Computed properties of BaCoF6 (R-3m)

The starting structure is a calculated one, made by putting other elements into a structure from the Materials Project or the Crystallography Open Database and relaxing it with the learned potential PET-OMat.

r2SCAN: meta-GGA DFT (our DFT code), gave the structure
HSE06: hybrid DFT (our DFT code), relaxed for itself
PBEsol: plane-wave DFT (our DFT code), relaxed for itself

Computing times, on virtual CPUs of a shared AMD EPYC server
Method | k-points | One run
r2SCAN (our DFT code) | 8×8×8 | 95 s on 1 CPU
r2SCAN (VASP) | 8×8×8 | not given
PBEsol (our DFT code) | 8×8×8 | 46 s on 1 CPU
r2SCAN+rVV10 (our DFT code) | 8×8×8 | 45 s on 1 CPU
TASK (VASP) | 8×8×8 | not given
HSE06 (our DFT code) | 7×7×7 | 58 s on 8 CPUs
HISS (our DFT code) | 4×4×4 | 50 s on 2 CPUs
One run is the wall time to compute the 8-atom cell from scratch, at fixed geometry with those k-points, plus any analysis of its bands, orbitals and charges, which differs between methods.

Bulk BaCoF6 was computed with parallel spins. At its relaxed geometry under PBEsol, the lower of two antiparallel starts ends within 15 meV per magnetic atom, so the true order is left open. That test may not hold for r2SCAN, which finds much larger moments.

data_BaCoF6
_symmetry_space_group_name_H-M 'R-3m'
_symmetry_Int_Tables_number 166
_cell_length_a 7.384
_cell_length_b 7.384
_cell_length_c 7.115
_cell_angle_alpha 90
_cell_angle_beta 90
_cell_angle_gamma 120
loop_
_atom_site_label
_atom_site_fract_x
_atom_site_fract_y
_atom_site_fract_z
F1 0.2176 0.4351 0.0109
Co1 0 0 0.5
Ba1 0 0 0

Property | r2SCAN | HSE06 | PBEsol
Band gap (eV) | 0.86 | 2.81 | 0.00
Formation energy (eV/atom) | −2.809 | −2.691 | n/a
Spin moment per atom (μB) | 0.62 | 0.62 | 0.12
Volume per atom (Å³) | 14.00 | 14.29 | n/a

In r2SCAN the valence edge is mainly F p and Co d; the conduction edge is mainly Co d. In VASP, r2SCAN gives a band gap of 0.76 eV. The hybrid HISS in our DFT code disagrees on the band gap, giving 3.56 eV. Local-orbital PBEsol in the program CP2K has no result, as it didn't converge within the allowed steps. PBEsol+DMFT in the program w2dynamics has no result, as it moved more charge than its fixed density allows.

At 0 K, PBEsol finds a vibration that is very soft or unstable.